Hexagonal Cr5AgGa3 from first principles

The starting structure is that of Ti5AgSn3 (P63/mcm), with Ti replaced by Cr, and Sn replaced by Ga.

VASP relaxed the atoms and the lattice in PBE, with PBE PAW potentials (Cr_pv, Ga_d, Ag), a 520 eV cutoff, Gaussian smearing of 0.1 eV and 4×4×5 k-points along the computed cell's own vectors. The spins are collinear and spin–orbit coupling is left out, so no moment has an orbital part. An atom's moment is the part within a sphere round it, so the atoms' moments needn't add up to the cell's. In a test, such moments on V to Ni lay typically 0.2 to 0.4 μB from measured ordered moments. In a test, a search of spin orders like the one below ended with antiparallel spins for three in four known antiferromagnets, and with parallel ones for seven in eight ferromagnets.

Computing times, on virtual CPUs of a shared server
Method | k-points | Work | Runs | Total CPU time
PBE (VASP) | 4×4×5 | 1 cell of 18 atoms, relaxed | 6 | 3.6 h
A total includes any relaxation, mostly from another method's geometry, and further runs for band edges, spin states, other properties or references, whose cells and meshes can differ.

A machine-learned potential finds that the relaxed structure, once disturbed, distorts and gains about 51 meV per atom or more. The PBE formation energy is against the pure elements, each relaxed by the same method, and has no fitted corrections. In a test on known compounds, such values lay typically 0.05 eV per atom from measured enthalpies, and over 0.18 in one case of ten.

The crystal is hexagonal, P63/mcm (No. 193), with a = 7.554 Å, c = 5.200 Å. These and the sites are of the conventional cell, and the computed one has 18 atoms.

Element | Site | Position | Spin moment in PBE (μB)
Cr | 6g | 0, 0.3312, 1/4 | 2.80
Cr | 4d | 1/3, 2/3, 0 | −1.47
Ga | 6g | 0, 0.6545, 1/4 | −0.02
Ag | 2b | 0, 0, 0 | 0.01

Net spin moment of the 18-atom cell: PBE gives 11.43 μB
Formation energy: PBE gives 0.215 eV/atom
Volume: PBE gives 14.28 Å³ per atom

In PBE the state given has antiparallel spins that don't cancel, and no gap or one of under 0.1 eV. Its spins started with sizes of 3 μB on Cr. The crystal was first relaxed from a start with parallel spins, and two other patterns of signs were then tried at that geometry. The first state is the one given. The nearest other had antiparallel spins that don't cancel, with a net moment of 7.71 μB for this cell, and lay 62 meV per atom of Cr above it. An order that wasn't tried may lie lower. The relaxation kept the symmetry of the atoms and their starting spins. Any distortions of under 0.02 Å were then averaged out.

As the formation energy is positive, the crystal is unstable against its elements in this method.